Relaxed structures: Co5NiCu

Films of Co5NiCu with (11-20) faces were cut to different thicknesses. Each has the bulk's composition, and bare surfaces. The in-plane lattice was held at the bulk's, and all atoms relaxed.

Co5NiCu (R3m), spin-polarized, relaxed in PBEsol:
{"group": "R3m", "cell": {"a": 2.455, "c": 42.423}, "sites": [["Co", "3a", 0, 0, 0.1433], ["Co", "3a", 0, 0, 0.2843], ["Co", "3a", 0, 0, 0.4289], ["Co", "3a", 0, 0, 0.7161], ["Co", "3a", 0, 0, 0.8565], ["Cu", "3a", 0, 0, 0.0001], ["Ni", "3a", 0, 0, 0.5708]]}

The (11-20) surface of Co5NiCu (R3m), 3.7 Å film, spin-polarized, relaxed in r2SCAN:
21
Lattice="14.3937 0.0072 0 -0.4273 4.2634 0 0 0 15.4547" pbc="T T F"
Cu -0.218 2.193 6.517
Ni 10.217 0.259 6.584
Co 2.047 1.013 6.612
Co 8.062 1.456 6.612
Co 5.908 2.718 6.619
Co 11.906 3.339 6.591
Co 3.732 3.978 6.626
Cu 14.376 0.064 7.727
Co 6.163 0.574 7.727
Co 12.184 1.199 7.727
Co 3.952 1.835 7.727
Ni 10.02 2.387 7.727
Co 1.751 3.175 7.727
Co 7.913 3.558 7.727
Co 2.047 1.013 8.842
Co 8.062 1.456 8.843
Co 5.908 2.718 8.836
Co 3.732 3.978 8.828
Ni 10.217 0.259 8.87
Cu -0.218 2.193 8.938
Co 11.906 3.339 8.864

The (11-20) surface of Co5NiCu (R3m), 3.7 Å film, spin-polarized, relaxed in PBEsol:
21
Lattice="14.2117 0 0 -0.424 4.2305 0 0 0 15.4547" pbc="T T F"
Cu -0.212 2.132 6.514
Ni 10.086 0.291 6.58
Co 2.016 0.904 6.619
Co 7.942 1.502 6.599
Co 5.838 2.711 6.603
Co 11.782 3.335 6.63
Co 3.687 3.937 6.607
Cu 0.004 0.019 7.727
Co 6.065 0.612 7.727
Co 11.993 1.201 7.727
Co 3.912 1.792 7.727
Ni 9.872 2.413 7.727
Co 1.801 3.054 7.727
Co 7.742 3.588 7.727
Co 2.016 0.904 8.835
Co 11.782 3.335 8.824
Co 3.687 3.937 8.847
Ni 10.086 0.291 8.874
Co 7.942 1.502 8.856
Cu -0.212 2.132 8.941
Co 5.838 2.711 8.852

The (11-20) surface of Co5NiCu (R3m), 4.9 Å film, spin-polarized, relaxed in r2SCAN:
28
Lattice="14.3937 0.0072 0 -0.4273 4.2634 0 0 0 16.6821" pbc="T T F"
Cu 14.17 2.134 6.526
Ni 10.217 0.328 6.592
Co 2.036 0.898 6.65
Co 8.075 1.53 6.645
Co 11.917 3.359 6.631
Co 3.736 3.922 6.648
Co 5.916 2.786 6.654
Co 1.811 3.022 7.646
Co 6.096 0.66 7.67
Co 12.165 1.217 7.676
Co 3.98 1.793 7.686
Ni 10.014 2.458 7.663
Co 7.847 3.666 7.664
Cu 13.964 4.261 7.652
Ni 10.228 0.327 9.019
Co 2.025 0.891 9.036
Co 8.06 1.534 9.018
Cu 14.178 2.13 9.03
Co 5.883 2.791 9.012
Co 11.951 3.348 9.006
Co 3.766 3.924 8.996
Co 6.13 0.654 10.028
Co 3.95 1.79 10.034
Co 1.823 3.029 10.032
Co 7.862 3.662 10.037
Co 12.13 1.227 10.051
Ni 10.004 2.46 10.09
Cu 13.956 4.266 10.156

The (11-20) surface of Co5NiCu (R3m), 4.9 Å film, spin-polarized, relaxed in PBEsol:
28
Lattice="14.2117 0 0 -0.424 4.2305 0 0 0 16.6821" pbc="T T F"
Cu -0.207 2.119 6.517
Ni 10.08 0.301 6.598
Co 7.952 1.523 6.64
Co 5.828 2.714 6.635
Co 3.7 3.934 6.635
Co 2.021 0.889 6.65
Co 11.778 3.336 6.668
Cu 0.006 0.002 7.665
Co 6.044 0.605 7.678
Co 12.011 1.206 7.676
Co 3.897 1.81 7.68
Ni 9.884 2.417 7.67
Co 1.795 3.012 7.673
Co 7.725 3.629 7.678
Ni 10.096 0.302 9.012
Co 2.007 0.897 9.009
Co 7.937 1.513 9.004
Cu -0.206 2.118 9.017
Co 5.832 2.721 9.004
Co 11.799 3.322 9.006
Co 3.685 3.925 9.002
Co 6.04 0.599 10.047
Co 11.99 1.221 10.014
Co 3.912 1.819 10.047
Co 1.809 3.004 10.032
Co 7.74 3.638 10.042
Ni 9.868 2.416 10.084
Cu 0.005 0.003 10.165

The (11-20) surface of Co5NiCu (R3m), 6.1 Å film, spin-polarized, relaxed in r2SCAN:
35
Lattice="14.3937 0.0072 0 -0.4273 4.2634 0 0 0 17.9094" pbc="T T F"
Cu 14.176 2.164 6.505
Ni 10.217 0.319 6.604
Co 2.063 0.924 6.623
Co 8.049 1.527 6.623
Co 5.923 2.766 6.633
Co 11.908 3.349 6.628
Co 3.73 3.897 6.625
Cu 14.39 0.027 7.652
Co 6.103 0.619 7.696
Co 12.165 1.233 7.703
Co 3.99 1.785 7.703
Ni 9.997 2.452 7.688
Co 1.808 3.051 7.67
Co 7.862 3.654 7.674
Ni 10.214 0.311 8.955
Co 2.031 0.881 8.955
Co 8.03 1.552 8.955
Cu -0.201 2.15 8.955
Co 5.908 2.762 8.955
Co 11.943 3.376 8.955
Co 3.74 3.916 8.955
Co 6.103 0.619 10.214
Co 12.165 1.233 10.206
Co 3.99 1.785 10.207
Ni 9.997 2.452 10.221
Co 1.808 3.051 10.24
Co 7.862 3.654 10.236
Cu 14.39 0.027 10.257
Ni 10.217 0.319 11.306
Co 2.063 0.924 11.287
Co 8.049 1.527 11.287
Co 5.923 2.766 11.276
Co 11.908 3.349 11.282
Co 3.73 3.897 11.284
Cu 14.176 2.164 11.404

The (11-20) surface of Co5NiCu (R3m), 6.1 Å film, spin-polarized, relaxed in PBEsol:
35
Lattice="14.2117 0 0 -0.424 4.2305 0 0 0 17.9094" pbc="T T F"
Cu -0.205 2.122 6.5
Ni 10.086 0.3 6.602
Co 2.026 0.909 6.633
Co 7.937 1.508 6.62
Co 5.825 2.716 6.613
Co 3.701 3.939 6.615
Co 11.776 3.318 6.653
Cu 0.006 0.005 7.663
Co 6.047 0.609 7.696
Co 12.005 1.208 7.707
Co 3.906 1.809 7.698
Ni 9.869 2.418 7.676
Co 1.809 3.035 7.696
Co 7.728 3.604 7.69
Ni 10.102 0.299 8.955
Co 2 0.893 8.955
Co 7.943 1.52 8.955
Cu -0.204 2.121 8.955
Co 5.835 2.721 8.955
Co 11.801 3.323 8.955
Co 3.671 3.925 8.955
Cu 0.006 0.005 10.247
Co 6.047 0.609 10.214
Co 12.005 1.208 10.202
Co 3.906 1.809 10.212
Ni 9.869 2.418 10.234
Co 1.809 3.035 10.213
Co 7.728 3.604 10.219
Ni 10.086 0.3 11.308
Co 2.026 0.909 11.276
Co 7.937 1.508 11.289
Co 5.825 2.716 11.296
Co 11.776 3.318 11.257
Co 3.701 3.939 11.295
Cu -0.205 2.122 11.409
